Relaxed structures: SrRuSn3

In SrRuSn3, one Sn atom in 15 (6-fold site) was replaced by Al, Ga or Pb. All runs used one cell of 25 atoms, in which the atoms and the lattice relaxed.

SrRuSn3 (I4mm), relaxed in HSE06:
{"group": "I4mm", "cell": {"a": 4.819, "c": 11.045}, "sites": [["Ru", "2a", 0, 0, 0.343], ["Sn", "2a", 0, 0, 0.5701], ["Sn", "4b", 0, 0.5, 0.253], ["Sr", "2a", 0, 0, 0.0015]]}

Al substituting for Sn (6-fold site) in SrRuSn3 (I4mm), 1 in 15, relaxed in r2SCAN:
25
Lattice="7.285 2.3615 -5.5959 7.285 2.3615 5.5959 2.4274 -7.0815 5.5959" pbc="T T T"
Sr 7.32 2.352 -5.55
Sn 7.284 -0.019 -2.898
Sn 9.723 2.426 -2.741
Ru 7.288 2.33 -1.735
Sr 4.867 -0.032 -0.022
Sr 9.713 0.001 -0.027
Sn 7.303 -2.394 0.777
Sn 7.299 2.362 0.793
Sn 12.123 2.397 0.777
Sn 4.857 -2.34 2.698
Sn 7.284 -4.72 2.832
Sn 9.715 -2.38 2.761
Sn 9.711 2.382 2.761
Sn 12.169 -0.073 2.853
Sn 7.256 0.076 2.853
Ru 4.849 0.047 3.841
Ru 9.713 0.001 3.814
Ru 14.577 -0.045 3.841
Ru 4.853 -4.69 3.86
Sr 7.274 -2.327 5.574
Sr 12.106 -2.349 5.641
Sn 4.842 -4.722 6.389
Sn 9.713 0.001 6.351
Sn 9.703 -2.424 8.451
Al 7.284 -4.72 8.817

Al substituting for Sn (6-fold site) in SrRuSn3 (I4mm), 1 in 15, relaxed in PBEsol:
25
Lattice="7.2461 2.3348 -5.5437 7.2461 2.3348 5.5437 2.4129 -6.9967 5.5437" pbc="T T T"
Sr 7.265 2.338 -5.527
Sn 7.248 -0.021 -2.864
Sn 9.667 2.377 -2.701
Ru 7.249 2.307 -1.707
Sr 4.837 -0.034 -0.027
Sr 9.661 0.003 -0.012
Sn 7.258 -2.355 0.79
Sn 12.063 2.361 0.79
Sn 4.827 -2.308 2.68
Sn 9.668 -2.349 2.718
Sn 9.653 2.356 2.718
Sn 7.244 -4.663 2.833
Sn 12.098 -0.056 2.837
Sn 7.223 0.062 2.837
Ru 4.826 -4.635 3.837
Ru 9.661 0.003 3.791
Ru 14.498 -0.046 3.812
Ru 4.824 0.052 3.812
Sr 7.237 -2.295 5.516
Sr 12.056 -2.331 5.561
Sn 9.661 0.003 6.315
Sn 4.887 -4.671 6.359
Sn 9.601 -4.655 6.359
Sn 9.654 -2.371 8.386
Al 7.244 -4.663 8.559

Al substituting for Sn (6-fold site) in SrRuSn3 (I4mm), 1 in 15, relaxed in HSE06:
25
Lattice="7.2834 2.3531 -5.5744 7.2834 2.3531 5.5744 2.4247 -7.0494 5.5744" pbc="T T T"
Sn 7.28 -0.012 -2.913
Sn 9.714 2.418 -2.715
Ru 7.281 2.311 -1.725
Sr 0.052 -0.015 0.047
Sr 4.874 -0.033 -0.029
Sr 9.71 0.004 -0.045
Sn 7.306 -2.409 0.753
Sn 7.334 2.36 0.787
Sn 12.114 2.417 0.753
Sn 4.856 -2.333 2.662
Sn 7.281 -4.697 2.826
Sn 9.7 -2.377 2.763
Sn 9.72 2.385 2.763
Sn 12.168 -0.071 2.859
Sn 7.252 0.078 2.859
Ru 4.855 -4.657 3.85
Ru 4.846 0.037 3.812
Ru 9.71 0.004 3.776
Ru 14.574 -0.029 3.812
Sr 7.263 -2.312 5.546
Sr 12.084 -2.33 5.621
Sn 9.71 0.004 6.297
Sn 4.802 -4.705 6.361
Sn 9.706 -2.41 8.434
Al 7.281 -4.697 8.893

Ga substituting for Sn (6-fold site) in SrRuSn3 (I4mm), 1 in 15, relaxed in r2SCAN:
25
Lattice="7.2904 2.3801 -5.5675 7.2904 2.3801 5.5675 2.4295 -7.1384 5.5675" pbc="T T T"
Sn 7.287 -0.008 -2.867
Sn 9.732 2.449 -2.746
Ru 7.295 2.364 -1.742
Sr 9.72 0.001 -0.055
Sr 0.051 -0.021 0.044
Sr 4.866 -0.03 -0.021
Sn 7.306 -2.404 0.766
Sn 7.355 2.372 0.777
Sn 12.135 2.406 0.766
Sn 4.863 -2.371 2.7
Sn 9.712 -2.389 2.746
Sn 9.729 2.39 2.746
Sn 7.29 -4.758 2.801
Sn 12.172 -0.068 2.813
Sn 7.269 0.07 2.813
Ga 14.58 -2.378 3.413
Ru 4.855 -4.743 3.825
Ru 4.858 0.032 3.807
Ru 9.72 0.001 3.789
Ru 14.583 -0.03 3.807
Sr 7.284 -2.349 5.547
Sr 12.099 -2.357 5.611
Sn 4.795 -4.751 6.345
Sn 9.72 0.001 6.324
Sn 9.709 -2.448 8.389

Ga substituting for Sn (6-fold site) in SrRuSn3 (I4mm), 1 in 15, relaxed in PBEsol:
25
Lattice="7.214 2.3752 -5.5021 7.214 2.3752 5.5021 2.4033 -7.1212 5.5021" pbc="T T T"
Sn 7.207 -0.007 -2.811
Sn 9.618 2.428 -2.719
Ru 7.209 2.358 -1.71
Sr 0.032 -0.02 0.025
Sr 4.817 -0.03 -0.024
Sr 9.618 0.002 -0.04
Sn 7.231 -2.389 0.764
Sn 7.25 2.379 0.801
Sn 12.005 2.392 0.764
Sn 4.815 -2.365 2.691
Sn 9.609 -2.384 2.734
Sn 9.627 2.387 2.734
Sn 7.213 -4.747 2.75
Sn 12.036 -0.055 2.761
Sn 7.201 0.059 2.761
Ru 4.813 -4.73 3.792
Ru 4.807 0.034 3.75
Ru 9.618 0.002 3.755
Ru 14.429 -0.031 3.75
Sr 11.99 -2.351 5.527
Sr 7.205 -2.342 5.478
Sn 4.772 -4.751 6.303
Sn 9.618 0.002 6.276
Sn 9.618 -2.425 8.285
Ga 7.213 -4.747 8.769

Ga substituting for Sn (6-fold site) in SrRuSn3 (I4mm), 1 in 15, relaxed in HSE06:
25
Lattice="7.2906 2.3676 -5.5495 7.2906 2.3676 5.5495 2.4274 -7.0943 5.5495" pbc="T T T"
Sn 7.284 0 -2.881
Sn 9.722 2.429 -2.707
Ru 7.288 2.343 -1.729
Sr 9.72 0.003 -0.055
Sr 0.057 -0.021 0.043
Sr 4.873 -0.03 -0.025
Sn 7.31 -2.411 0.742
Sn 12.129 2.418 0.742
Sn 7.364 2.366 0.778
Sn 4.865 -2.361 2.669
Sn 9.705 -2.381 2.743
Sn 9.734 2.388 2.743
Sn 7.288 -4.728 2.805
Sn 12.169 -0.059 2.832
Sn 7.27 0.066 2.832
Ga 14.579 -2.36 3.399
Ru 4.86 -4.704 3.821
Ru 4.856 0.022 3.779
Ru 9.72 0.003 3.764
Ru 14.584 -0.015 3.779
Sr 7.275 -2.33 5.524
Sr 12.091 -2.34 5.593
Sn 4.785 -4.727 6.328
Sn 9.72 0.003 6.283
Sn 9.717 -2.422 8.392

Pb substituting for Sn (6-fold site) in SrRuSn3 (I4mm), 1 in 15, relaxed in r2SCAN:
25
Lattice="7.1195 2.4724 -5.5531 7.1195 2.4724 5.5531 2.3734 -7.4179 5.5531" pbc="T T T"
Sr 7.133 2.468 -5.533
Sn 9.493 2.456 -2.826
Sn 7.122 0.033 -2.669
Sr 4.746 0.003 0.002
Sr 9.493 0 0.005
Sn 7.118 -2.467 0.793
Sn 7.153 2.475 0.788
Sn 11.867 2.466 0.793
Sn 7.12 -4.945 2.718
Sn 7.124 -0.018 2.724
Sn 11.861 0.017 2.724
Sn 4.744 -2.506 2.884
Sn 9.497 -2.463 2.871
Sn 9.488 2.463 2.871
Ru 4.75 -4.966 3.816
Ru 9.49 -4.925 3.816
Ru 4.75 -0.067 3.825
Ru 9.493 0 3.819
Ru 14.236 0.067 3.825
Sr 7.12 -2.477 5.555
Sr 11.853 -2.469 5.574
Sn 4.713 -4.948 6.342
Sn 9.493 0 6.346
Sn 9.493 -2.457 8.28
Pb 7.12 -4.945 8.445

Pb substituting for Sn (6-fold site) in SrRuSn3 (I4mm), 1 in 15, relaxed in PBEsol:
25
Lattice="7.0794 2.4491 -5.5013 7.0794 2.4491 5.5013 2.3613 -7.3521 5.5013" pbc="T T T"
Sn 9.44 2.434 -2.8
Sn 7.083 0.03 -2.653
Sr 0.014 -0.004 0.014
Sr 4.721 0.001 -0.007
Sr 9.44 -0.002 -0.001
Sn 7.079 -2.449 0.799
Sn 7.113 2.45 0.795
Sn 11.801 2.445 0.799
Sn 7.081 -4.902 2.689
Sn 7.083 -0.016 2.695
Sn 11.796 0.012 2.695
Sn 4.717 -2.483 2.848
Sn 9.443 -2.445 2.844
Sn 9.437 2.441 2.844
Ru 4.724 -4.92 3.782
Ru 9.437 -4.885 3.782
Ru 4.723 -0.066 3.79
Ru 9.44 -0.002 3.782
Ru 14.157 0.062 3.79
Sr 7.079 -2.454 5.494
Sr 11.786 -2.449 5.515
Sn 4.687 -4.903 6.297
Sn 9.44 -0.002 6.298
Sn 9.44 -2.438 8.203
Pb 7.081 -4.902 8.361

Pb substituting for Sn (6-fold site) in SrRuSn3 (I4mm), 1 in 15, relaxed in HSE06:
25
Lattice="7.0854 2.4663 -5.536 7.0854 2.4663 5.536 2.3623 -7.4008 5.536" pbc="T T T"
Sn 9.445 2.449 -2.809
Sn 7.086 0.033 -2.644
Sr 0.016 -0.006 0.019
Sr 4.722 0.004 -0.002
Sr 9.447 -0.001 0.004
Sn 7.089 -2.459 0.773
Sn 7.117 2.468 0.775
Sn 11.806 2.458 0.773
Sn 7.086 -4.934 2.708
Sn 7.093 -0.018 2.714
Sn 11.801 0.017 2.714
Sn 4.723 -2.5 2.892
Sn 9.454 -2.457 2.879
Sn 9.441 2.456 2.879
Ru 4.73 -4.954 3.8
Ru 9.441 -4.914 3.8
Ru 4.728 -0.065 3.803
Ru 9.447 -0.001 3.807
Ru 14.166 0.064 3.803
Sr 7.087 -2.471 5.534
Sr 11.793 -2.461 5.555
Sn 4.692 -4.936 6.311
Sn 9.447 -0.001 6.319
Sn 9.45 -2.45 8.263
Pb 7.086 -4.934 8.442
